Crystal record: Y2CoAl6Si4 (R-3m)

The starting structure is that of Dy2PtAl6Si4 (R-3m), with Pt replaced by Co, and Dy replaced by Y.

VASP relaxed the atoms and the lattice in PBE, with PBE PAW potentials (Al, Si, Co, Y_sv), a 520 eV cutoff, Gaussian smearing of 0.1 eV and 7×7×7 k-points along the computed cell's own vectors. The spins are collinear and spin–orbit coupling is left out, so no moment has an orbital part. An atom's moment is the part within a sphere round it, so the atoms' moments needn't add up to the cell's.

Computing times, on virtual CPUs of a shared Intel Xeon server
Method | k-points | Work | Runs | Total CPU time
PBE (VASP) | 7×7×7 | 1 cell of 13 atoms, relaxed | 7 | 14 h
A total includes any relaxation, mostly from another method's geometry, and further runs for band edges, spin states, other properties or references, whose cells and meshes can differ.

The PBE formation energy is against the pure elements, each relaxed by the same method, and has no fitted corrections. In a test on known compounds, such values lay typically 0.05 eV per atom from measured enthalpies, and over 0.18 in one case of ten. It doesn't show whether the crystal is stable against other compounds.

The crystal is trigonal (R-3m). Its 13-atom cell in POSCAR format:
Y2CoAl6Si4
1.0
2.0475 3.5463 0
-2.0475 3.5463 0
0 -2.3642 16.9658
Al Si Co Y
6 4 1 2
Direct
0.9529 0.9529 0.8588
0.0471 0.0471 0.1412
0.3199 0.3199 0.9597
0.8153 0.8153 0.4458
0.1847 0.1847 0.5542
0.6801 0.6801 0.0403
0.267 0.267 0.801
0.1344 0.1344 0.4031
0.8656 0.8656 0.5969
0.733 0.733 0.199
0 0 0
0.5674 0.5674 0.7022
0.4326 0.4326 0.2978

Spin moments in μB, in the same order of atoms:
PBE: 0.00 0.00 0.00 0.00 0.00 0.00 0.00 0.00 0.00 0.00 0.00 0.00 0.00

Net spin moment of the 13-atom cell: PBE gives 0.00 μB
Formation energy: PBE gives −0.397 eV/atom
Volume: PBE gives 18.95 Å³ per atom

In PBE the state given has no atom with a moment of 0.1 μB or more, and no gap or one of under 0.1 eV. Its spins started with sizes of 2.5 μB on Co. The crystal was first relaxed from a start with parallel spins, and two other patterns of signs were then tried at that geometry. Both ended with much the same moments as the first. An order that wasn't tried may lie lower. The relaxation kept the symmetry of the atoms and their starting spins. Any distortions of under 0.02 Å were then averaged out.